Relaxed structures: Y2CuAgO4

In Y2CuAgO4, every Y atom was replaced by Al, Sc, Ga or Bi. Each began in the structure of Y2CuAgO4, and the atoms and the lattice relaxed within its symmetry.

Y2CuAgO4 (P-6m2), relaxed in r2SCAN (VASP):
{"group": "P-6m2", "cell": {"a": 3.516, "c": 11.89}, "sites": [["Ag", "1e", "2/3", "1/3", 0], ["Cu", "1d", "1/3", "2/3", 0.5], ["O", "2h", "1/3", "2/3", 0.3472], ["O", "2i", "2/3", "1/3", 0.173], ["Y", "2g", 0, 0, 0.2602]]}

Y2CuAgO4 (P-6m2), relaxed in PBEsol (VASP):
{"group": "P-6m2", "cell": {"a": 3.5, "c": 11.766}, "sites": [["Ag", "1e", "2/3", "1/3", 0], ["Cu", "1d", "1/3", "2/3", 0.5], ["O", "2h", "1/3", "2/3", 0.3465], ["O", "2i", "2/3", "1/3", 0.1727], ["Y", "2g", 0, 0, 0.2596]]}

Y2CuAgO4 (P-6m2), relaxed in HSE06 (VASP):
{"group": "P-6m2", "cell": {"a": 3.513, "c": 11.903}, "sites": [["Ag", "1e", "2/3", "1/3", 0], ["Cu", "1d", "1/3", "2/3", 0.5], ["O", "2h", "1/3", "2/3", 0.3467], ["O", "2i", "2/3", "1/3", 0.1731], ["Y", "2g", 0, 0, 0.26]]}

Y2CuAgO4 (P-6m2), relaxed in LDA (SIESTA):
{"group": "P-6m2", "cell": {"a": 3.469, "c": 11.717}, "sites": [["Ag", "1e", "2/3", "1/3", 0], ["Cu", "1d", "1/3", "2/3", 0.5], ["O", "2h", "1/3", "2/3", 0.3467], ["O", "2i", "2/3", "1/3", 0.173], ["Y", "2g", 0, 0, 0.2598]]}

Al2CuAgO4 (P-6m2), relaxed in r2SCAN (VASP):
{"group": "P-6m2", "cell": {"a": 2.863, "c": 11.782}, "sites": [["Ag", "1e", "2/3", "1/3", 0], ["Al", "2g", 0, 0, 0.2603], ["Cu", "1d", "1/3", "2/3", 0.5], ["O", "2h", "1/3", "2/3", 0.3417], ["O", "2i", "2/3", "1/3", 0.1792]]}

Al2CuAgO4 (P-6m2), relaxed in PBEsol (VASP):
{"group": "P-6m2", "cell": {"a": 2.868, "c": 11.731}, "sites": [["Ag", "1e", "2/3", "1/3", 0], ["Al", "2g", 0, 0, 0.2599], ["Cu", "1d", "1/3", "2/3", 0.5], ["O", "2h", "1/3", "2/3", 0.3419], ["O", "2i", "2/3", "1/3", 0.1781]]}

Al2CuAgO4 (P-6m2), relaxed in HSE06 (VASP):
{"group": "P-6m2", "cell": {"a": 2.873, "c": 11.759}, "sites": [["Ag", "1e", "2/3", "1/3", 0], ["Al", "2g", 0, 0, 0.26], ["Cu", "1d", "1/3", "2/3", 0.5], ["O", "2h", "1/3", "2/3", 0.3414], ["O", "2i", "2/3", "1/3", 0.1787]]}

Al2CuAgO4 (P-6m2), relaxed in LDA (SIESTA):
{"group": "P-6m2", "cell": {"a": 2.841, "c": 11.646}, "sites": [["Ag", "1e", "2/3", "1/3", 0], ["Al", "2g", 0, 0, 0.2601], ["Cu", "1d", "1/3", "2/3", 0.5], ["O", "2h", "1/3", "2/3", 0.3423], ["O", "2i", "2/3", "1/3", 0.1781]]}

Sc2CuAgO4 (P-6m2), relaxed in r2SCAN (VASP):
{"group": "P-6m2", "cell": {"a": 3.218, "c": 11.905}, "sites": [["Ag", "1e", "2/3", "1/3", 0], ["Cu", "1d", "1/3", "2/3", 0.5], ["O", "2h", "1/3", "2/3", 0.3464], ["O", "2i", "2/3", "1/3", 0.1742], ["Sc", "2g", 0, 0, 0.2604]]}

Sc2CuAgO4 (P-6m2), relaxed in PBEsol (VASP):
{"group": "P-6m2", "cell": {"a": 3.202, "c": 11.799}, "sites": [["Ag", "1e", "2/3", "1/3", 0], ["Cu", "1d", "1/3", "2/3", 0.5], ["O", "2h", "1/3", "2/3", 0.346], ["O", "2i", "2/3", "1/3", 0.1737], ["Sc", "2g", 0, 0, 0.2599]]}

Sc2CuAgO4 (P-6m2), relaxed in HSE06 (VASP):
{"group": "P-6m2", "cell": {"a": 3.227, "c": 11.887}, "sites": [["Ag", "1e", "2/3", "1/3", 0], ["Cu", "1d", "1/3", "2/3", 0.5], ["O", "2h", "1/3", "2/3", 0.3455], ["O", "2i", "2/3", "1/3", 0.1745], ["Sc", "2g", 0, 0, 0.2601]]}

Sc2CuAgO4 (P-6m2), relaxed in LDA (SIESTA):
{"group": "P-6m2", "cell": {"a": 3.162, "c": 11.736}, "sites": [["Ag", "1e", "2/3", "1/3", 0], ["Cu", "1d", "1/3", "2/3", 0.5], ["O", "2h", "1/3", "2/3", 0.346], ["O", "2i", "2/3", "1/3", 0.174], ["Sc", "2g", 0, 0, 0.26]]}

Ga2CuAgO4 (P-6m2), relaxed in r2SCAN (VASP):
{"group": "P-6m2", "cell": {"a": 2.982, "c": 11.943}, "sites": [["Ag", "1e", "2/3", "1/3", 0], ["Cu", "1d", "1/3", "2/3", 0.5], ["Ga", "2g", 0, 0, 0.2602], ["O", "2h", "1/3", "2/3", 0.3447], ["O", "2i", "2/3", "1/3", 0.1759]]}

Ga2CuAgO4 (P-6m2), relaxed in LDA (SIESTA):
{"group": "P-6m2", "cell": {"a": 2.956, "c": 11.82}, "sites": [["Ag", "1e", "2/3", "1/3", 0], ["Cu", "1d", "1/3", "2/3", 0.5], ["Ga", "2g", 0, 0, 0.2599], ["O", "2h", "1/3", "2/3", 0.3454], ["O", "2i", "2/3", "1/3", 0.1747]]}

Bi2CuAgO4 (P-6m2), unstable to distortion according to a learned potential, relaxed in PBEsol (VASP):
{"group": "P-6m2", "cell": {"a": 3.677, "c": 12.046}, "sites": [["Ag", "1e", "2/3", "1/3", 0], ["Bi", "2g", 0, 0, 0.2593], ["Cu", "1d", "1/3", "2/3", 0.5], ["O", "2h", "1/3", "2/3", 0.3506], ["O", "2i", "2/3", "1/3", 0.1688]]}

Bi2CuAgO4 (P-6m2), unstable to distortion according to a learned potential, relaxed in HSE06 (VASP):
{"group": "P-6m2", "cell": {"a": 3.681, "c": 12.157}, "sites": [["Ag", "1e", "2/3", "1/3", 0], ["Bi", "2g", 0, 0, 0.2598], ["Cu", "1d", "1/3", "2/3", 0.5], ["O", "2h", "1/3", "2/3", 0.3501], ["O", "2i", "2/3", "1/3", 0.1697]]}

Bi2CuAgO4 (P-6m2), unstable to distortion according to a learned potential, relaxed in LDA (SIESTA):
{"group": "P-6m2", "cell": {"a": 3.671, "c": 11.999}, "sites": [["Ag", "1e", "2/3", "1/3", 0], ["Bi", "2g", 0, 0, 0.2594], ["Cu", "1d", "1/3", "2/3", 0.5], ["O", "2h", "1/3", "2/3", 0.3509], ["O", "2i", "2/3", "1/3", 0.1687]]}

Bi2CuAgO4 (P-6m2), held on the lattice of Y2CuAgO4, relaxed in r2SCAN (VASP):
{"group": "P-6m2", "cell": {"a": 3.516, "c": 11.891}, "sites": [["Ag", "1e", "2/3", "1/3", 0], ["Bi", "2g", 0, 0, 0.259], ["Cu", "1d", "1/3", "2/3", 0.5], ["O", "2h", "1/3", "2/3", 0.3518], ["O", "2i", "2/3", "1/3", 0.1667]]}

Bi2CuAgO4 (P-6m2), held on the lattice of Y2CuAgO4, relaxed in PBEsol (VASP):
{"group": "P-6m2", "cell": {"a": 3.5, "c": 11.767}, "sites": [["Ag", "1e", "2/3", "1/3", 0], ["Bi", "2g", 0, 0, 0.2585], ["Cu", "1d", "1/3", "2/3", 0.5], ["O", "2h", "1/3", "2/3", 0.3514], ["O", "2i", "2/3", "1/3", 0.1663]]}

Bi2CuAgO4 (P-6m2), held on the lattice of Y2CuAgO4, relaxed in HSE06 (VASP):
{"group": "P-6m2", "cell": {"a": 3.513, "c": 11.903}, "sites": [["Ag", "1e", "2/3", "1/3", 0], ["Bi", "2g", 0, 0, 0.2589], ["Cu", "1d", "1/3", "2/3", 0.5], ["O", "2h", "1/3", "2/3", 0.3513], ["O", "2i", "2/3", "1/3", 0.1669]]}

Bi2CuAgO4 (P-6m2), held on the lattice of Y2CuAgO4, relaxed in LDA (SIESTA):
{"group": "P-6m2", "cell": {"a": 3.469, "c": 11.717}, "sites": [["Ag", "1e", "2/3", "1/3", 0], ["Bi", "2g", 0, 0, 0.2586], ["Cu", "1d", "1/3", "2/3", 0.5], ["O", "2h", "1/3", "2/3", 0.3523], ["O", "2i", "2/3", "1/3", 0.1658]]}
